Relaxed structures: Ba5Al6

In Ba5Al6, one Ba atom in 15 (16-fold site) was replaced by Ca, Sr or La. All runs used one cell of 33 atoms, in which the atoms and the lattice relaxed.

Ca substituting for Ba (16-fold site) in Ba5Al6 (P-6m2), 1 in 15, relaxed in r2SCAN:
{"group": "P31m", "cell": {"a": 10.511, "c": 11.171}, "sites": [["Al", "3c", 0, 0.341, 0.0007], ["Al", "3c", 0, 0.6672, 0.3274], ["Al", "3c", 0, 0.6704, 0.6752], ["Al", "3c", 0, 0.8478, 0.5005], ["Al", "6d", 0.1798, 0.6676, 0.5016], ["Ba", "1a", 0, 0, 0.1987], ["Ba", "2b", "1/3", "2/3", 0.2032], ["Ba", "2b", "1/3", "2/3", 0.7974], ["Ba", "3c", 0, 0.334, 0.3315], ["Ba", "3c", 0, 0.3344, 0.6734], ["Ba", "3c", 0, 0.6775, 0.9973], ["Ca", "1a", 0, 0, 0.7725]]}

Ca substituting for Ba (16-fold site) in Ba5Al6 (P-6m2), 1 in 15, relaxed in PBEsol:
{"group": "P31m", "cell": {"a": 10.281, "c": 11.031}, "sites": [["Al", "3c", 0, 0.3363, 0.9997], ["Al", "3c", 0, 0.6669, 0.3181], ["Al", "3c", 0, 0.671, 0.6841], ["Al", "3c", 0, 0.8442, 0.5003], ["Al", "6d", 0.1759, 0.6676, 0.5014], ["Ba", "1a", 0, 0, 0.1974], ["Ba", "2b", "1/3", "2/3", 0.2033], ["Ba", "2b", "1/3", "2/3", 0.7964], ["Ba", "3c", 0, 0.3336, 0.3306], ["Ba", "3c", 0, 0.3342, 0.6732], ["Ba", "3c", 0, 0.674, 0.9982], ["Ca", "1a", 0, 0, 0.7821]]}

Ca substituting for Ba (16-fold site) in Ba5Al6 (P-6m2), 1 in 15, relaxed in HSE06:
{"group": "P31m", "cell": {"a": 10.502, "c": 11.159}, "sites": [["Al", "3c", 0, 0.3377, 0.9994], ["Al", "3c", 0, 0.6669, 0.3261], ["Al", "3c", 0, 0.6698, 0.6761], ["Al", "3c", 0, 0.8474, 0.5004], ["Al", "6d", 0.1795, 0.6676, 0.5014], ["Ba", "1a", 0, 0, 0.1996], ["Ba", "2b", "1/3", "2/3", 0.204], ["Ba", "2b", "1/3", "2/3", 0.7958], ["Ba", "3c", 0, 0.3334, 0.6721], ["Ba", "3c", 0, 0.3338, 0.3322], ["Ba", "3c", 0, 0.6751, 0.9974], ["Ca", "1a", 0, 0, 0.7816]]}

Sr substituting for Ba (16-fold site) in Ba5Al6 (P-6m2), 1 in 15, relaxed in r2SCAN:
{"group": "P31m", "cell": {"a": 10.507, "c": 11.227}, "sites": [["Al", "3c", 0, 0.3326, 0.9982], ["Al", "3c", 0, 0.6668, 0.3269], ["Al", "3c", 0, 0.6688, 0.6747], ["Al", "3c", 0, 0.8467, 0.5003], ["Al", "6d", 0.1793, 0.6673, 0.5008], ["Ba", "1a", 0, 0, 0.2013], ["Ba", "2b", "1/3", "2/3", 0.2055], ["Ba", "2b", "1/3", "2/3", 0.7952], ["Ba", "3c", 0, 0.3333, 0.3303], ["Ba", "3c", 0, 0.334, 0.6709], ["Ba", "3c", 0, 0.6688, 0.9991], ["Sr", "1a", 0, 0, 0.7915]]}

Sr substituting for Ba (16-fold site) in Ba5Al6 (P-6m2), 1 in 15, relaxed in PBEsol:
{"group": "P31m", "cell": {"a": 10.297, "c": 11.061}, "sites": [["Al", "3c", 0, 0.3307, 0.9982], ["Al", "3c", 0, 0.6666, 0.3185], ["Al", "3c", 0, 0.6691, 0.6828], ["Al", "3c", 0, 0.8437, 0.5001], ["Al", "6d", 0.1762, 0.6673, 0.5006], ["Ba", "1a", 0, 0, 0.2005], ["Ba", "2b", "1/3", "2/3", 0.205], ["Ba", "2b", "1/3", "2/3", 0.7953], ["Ba", "3c", 0, 0.3332, 0.3297], ["Ba", "3c", 0, 0.3339, 0.671], ["Ba", "3c", 0, 0.667, 0.9995], ["Sr", "1a", 0, 0, 0.7958]]}

Sr substituting for Ba (16-fold site) in Ba5Al6 (P-6m2), 1 in 15, relaxed in HSE06:
{"group": "P31m", "cell": {"a": 10.512, "c": 11.203}, "sites": [["Al", "3c", 0, 0.3323, 0.9981], ["Al", "3c", 0, 0.6666, 0.3262], ["Al", "3c", 0, 0.6684, 0.6751], ["Al", "3c", 0, 0.8468, 0.5002], ["Al", "6d", 0.1795, 0.6672, 0.5006], ["Ba", "1a", 0, 0, 0.2021], ["Ba", "2b", "1/3", "2/3", 0.2058], ["Ba", "2b", "1/3", "2/3", 0.7943], ["Ba", "3c", 0, "1/3", 0.3313], ["Ba", "3c", 0, 0.3334, 0.67], ["Ba", "3c", 0, 0.6688, 0.999], ["Sr", "1a", 0, 0, 0.794]]}

La substituting for Ba (16-fold site) in Ba5Al6 (P-6m2), 1 in 15, relaxed in r2SCAN:
{"group": "P31m", "cell": {"a": 10.477, "c": 11.213}, "sites": [["Al", "3c", 0, 0.3406, 0.9996], ["Al", "3c", 0, 0.6672, 0.3273], ["Al", "3c", 0, 0.6738, 0.6777], ["Al", "3c", 0, 0.8465, 0.5002], ["Al", "6d", 0.1789, 0.6679, 0.5029], ["Ba", "1a", 0, 0, 0.1983], ["Ba", "2b", "1/3", "2/3", 0.2026], ["Ba", "2b", "1/3", "2/3", 0.7998], ["Ba", "3c", 0, 0.3343, 0.3301], ["Ba", "3c", 0, 0.3369, 0.6745], ["Ba", "3c", 0, 0.6793, 0.9981], ["La", "1a", 0, 0, 0.7574]]}

La substituting for Ba (16-fold site) in Ba5Al6 (P-6m2), 1 in 15, relaxed in PBEsol:
{"group": "P31m", "cell": {"a": 10.277, "c": 11.028}, "sites": [["Al", "3c", 0, 0.3386, 0.9998], ["Al", "3c", 0, 0.6673, 0.3195], ["Al", "3c", 0, 0.6732, 0.6851], ["Al", "3c", 0, 0.8439, 0.5006], ["Al", "6d", 0.1764, 0.6676, 0.5025], ["Ba", "1a", 0, 0, 0.1964], ["Ba", "2b", "1/3", "2/3", 0.2021], ["Ba", "2b", "1/3", "2/3", 0.7988], ["Ba", "3c", 0, 0.334, 0.3298], ["Ba", "3c", 0, 0.3362, 0.6753], ["Ba", "3c", 0, 0.6771, 0.9986], ["La", "1a", 0, 0, 0.7608]]}

La substituting for Ba (16-fold site) in Ba5Al6 (P-6m2), 1 in 15, relaxed in HSE06:
{"group": "P31m", "cell": {"a": 10.492, "c": 11.16}, "sites": [["Al", "3c", 0, 0.3372, 0.9984], ["Al", "3c", 0, 0.6669, 0.3273], ["Al", "3c", 0, 0.674, 0.6781], ["Al", "3c", 0, 0.8472, 0.5002], ["Al", "6d", 0.1797, 0.6679, 0.5031], ["Ba", "1a", 0, 0, 0.1963], ["Ba", "2b", "1/3", "2/3", 0.2037], ["Ba", "2b", "1/3", "2/3", 0.7993], ["Ba", "3c", 0, 0.3338, 0.331], ["Ba", "3c", 0, 0.3373, 0.6733], ["Ba", "3c", 0, 0.6782, 0.9982], ["La", "1a", 0, 0, 0.7598]]}
